Orthorhombic VWO5 from first principles

VWO5 was built from TiWO5 (Pmm2; itself made from Ta2O5 by substitution) by replacing Ti by V.

VASP relaxed the cell in PBE, with PBE PAW potentials (O, V_sv, W_sv), a 520 eV cutoff, Gaussian smearing of 0.1 eV. That geometry also served for r2SCAN (VASP). A copy was also relaxed with the machine-learned potential PET-OMat-S.

Computing times, on virtual CPUs of a shared server
Method | k-points | One run
PBE (VASP) | 8×3×8 | 5.5 min on 6 CPUs
r2SCAN (VASP) | 8×3×8 | 12 min on 4 CPUs
PET-OMat-S | n/a | under 1 s on 1 CPU
One run is the wall time to compute the 14-atom cell from scratch, at fixed geometry with those k-points, plus any analysis of its bands, orbitals and charges, which differs between methods.

A machine-learned potential finds that this structure, once disturbed, distorts and gains at least 7 meV per atom. The density of states is a broadened average over interpolated bands, and can be 20% or more from the value at the Fermi level itself. PBE often misses the gap of magnetic compounds like this one. The spins were started parallel, and another order may lie lower.

{"space_group": "Pmm2 (No. 25)", "abc_angstrom": [3.842, 12.291, 3.831], "angles": [90, 90, 90], "sites": [["O", "2h", 0.5, 0.1713, 0.0138], ["O", "2g", 0, 0.3187, 0.0053], ["O", "2g", 0, 0.1534, 0.5157], ["O", "2h", 0.5, 0.3477, 0.5063], ["O", "1d", 0.5, 0.5, 0.9929], ["O", "1a", 0, 0, 0.0147], ["V", "2h", 0.5, 0.3576, 0.9317], ["W", "2g", 0, 0.1549, 0.0234]]}

Formation energy (eV/atom): PBE gives −2.199
Spin moment per atom (μB): PBE gives 0.09, r2SCAN gives 0.10
Volume per atom (Å³): PBE gives 12.92, PET-OMat-S gives 13.34
Bulk modulus (GPa): PET-OMat-S gives 157
Density of states within 0.4 eV of E_F (states/eV per atom): PBE gives 0.24, r2SCAN gives 0.19

It has no band gap in PBE, and the states at the Fermi level are mainly W d and V d.

At 0 K, PET-OMat-S finds it unstable, with imaginary vibration in a supercell of 56 atoms (down to 180i cm⁻¹).